Relaxed structures: NiCuAl2

In NiCuAl2, every Cu atom was replaced by Ru or Rh. Each began in the structure of NiCuAl2, and the atoms and the lattice relaxed within its symmetry.

NiCuAl2 (P4/mmm), relaxed in LDA (SIESTA):
{"group": "P4/mmm", "cell": {"a": 2.851, "c": 5.803}, "sites": [["Al", "2h", 0.5, 0.5, 0.2394], ["Cu", "1b", 0, 0, 0.5], ["Ni", "1a", 0, 0, 0]]}
